Relaxed structures: Hf4ZrTiN6

The amount of Nb in Hf4ZrTiN6 was varied, by putting it in place of one Hf atom (site 1 of 4) in cells of 24 and 12 atoms. In each cell the atoms and the lattice relaxed.

Hf4ZrTiN6 (Cm), relaxed in PBEsol (VASP):
{"group": "Cm", "cell": {"a": 16.387, "b": 3.152, "c": 5.473, "beta": 109.51}, "sites": [["Hf", "2a", 0.1638, 0, 0.4999], ["Hf", "2a", 0.166, 0.5, 0.9968], ["Hf", "2a", 0.3357, 0.5, 0.4997], ["Hf", "2a", 0.4995, 0.5, 0.9997], ["N", "2a", 0.0811, 0, 0.7462], ["N", "2a", 0.082, 0.5, 0.2502], ["N", "2a", 0.2479, 0.5, 0.743], ["N", "2a", 0.2484, 0, 0.2535], ["N", "2a", 0.4192, 0, 0.7445], ["N", "2a", 0.4218, 0.5, 0.2634], ["Ti", "2a", 0.4998, 0, 0.4992], ["Zr", "2a", 0.3347, 0, 0.0039]]}

Nb substituting for Hf (site 1 of 4) in Hf4ZrTiN6 (Cm), 12.5% Nb, relaxed in r2SCAN (VASP):
24
Lattice="-0.002 6.3445 -0.0009 1.8294 3.1724 -5.1895 -8.1933 -1.5835 0.0155" pbc="T T T"
Nb 1.79 3.174 -5.18
Zr -0.858 4.73 -5.165
Zr -0.857 7.96 -5.162
N -2.753 1.58 -3.862
N -5.468 3.207 -3.864
N -2.756 4.767 -3.871
N -5.469 6.315 -3.867
N 0.046 3.173 -3.775
N 0.058 6.344 -3.829
Hf -4.625 1.586 -2.615
Ti -7.274 3.169 -2.592
Hf -1.792 3.171 -2.6
Hf -4.58 4.763 -2.576
Hf -1.749 6.346 -2.556
Ti -7.273 6.352 -2.59
N -6.392 1.59 -1.29
N -0.859 1.623 -1.349
N -3.665 3.167 -1.322
N -0.858 4.723 -1.35
N -6.391 4.759 -1.321
N -3.676 6.353 -1.339
Hf -5.491 -0.014 -0.013
Hf -5.491 3.191 -0.009
Hf -0.009 3.172 -0.002

Nb substituting for Hf (site 1 of 4) in Hf4ZrTiN6 (Cm), 12.5% Nb, relaxed in PBEsol (VASP):
24
Lattice="-0.0023 6.3022 -0.0009 1.8175 3.1511 -5.1522 -8.1528 -1.5726 0.011" pbc="T T T"
Nb 1.796 3.152 -5.146
Zr -0.861 4.71 -5.129
Zr -0.861 7.895 -5.128
N -2.737 1.573 -3.842
N -5.459 3.172 -3.841
N 0.057 3.152 -3.767
N -2.741 4.731 -3.849
N -5.46 6.287 -3.842
N 0.061 6.302 -3.795
Hf -4.591 1.577 -2.592
Ti -7.241 3.152 -2.574
Hf -1.781 3.151 -2.578
Hf -4.564 4.73 -2.565
Ti -7.242 6.307 -2.573
Hf -1.755 6.304 -2.55
N -6.37 1.579 -1.301
N -0.848 1.594 -1.33
N -3.644 3.149 -1.309
N -6.375 4.728 -1.318
N -0.848 4.709 -1.33
N -3.651 6.308 -1.319
Hf -5.465 -0.01 -0.013
Hf -5.465 3.166 -0.011
Hf -0.007 3.151 -0.002

Nb substituting for Hf (site 1 of 4) in Hf4ZrTiN6 (Cm), 25% Nb, relaxed in r2SCAN (VASP):
12
Lattice="0 3.1681 0 -1.8308 0 5.2033 8.1409 -1.584 -0.0347" pbc="T T T"
Zr 5.517 0 -0.001
Nb 8.105 1.584 -0.027
N 3.589 0 1.292
N 0.88 1.584 1.335
N 6.358 1.584 1.384
Hf 1.747 0 2.579
Ti -0.901 1.584 2.579
Hf 4.558 1.584 2.596
N 5.476 0 3.79
N -0.03 0 3.857
N 2.663 1.584 3.856
Hf 0.812 1.584 5.17

Nb substituting for Hf (site 1 of 4) in Hf4ZrTiN6 (Cm), 25% Nb, relaxed in PBEsol (VASP):
12
Lattice="0 3.1467 0 -1.8167 0 5.1563 8.1048 -1.5733 -0.0249" pbc="T T T"
Zr 5.473 0 0.005
Nb 8.085 1.573 -0.022
N 3.577 0 1.285
N 0.859 1.573 1.309
N 6.353 1.573 1.364
Hf 1.742 0 2.558
Ti -0.901 1.573 2.568
Hf 4.54 1.573 2.574
N -0.044 0 3.822
N 5.461 0 3.79
N 2.663 1.573 3.828
Hf 0.828 1.573 5.127
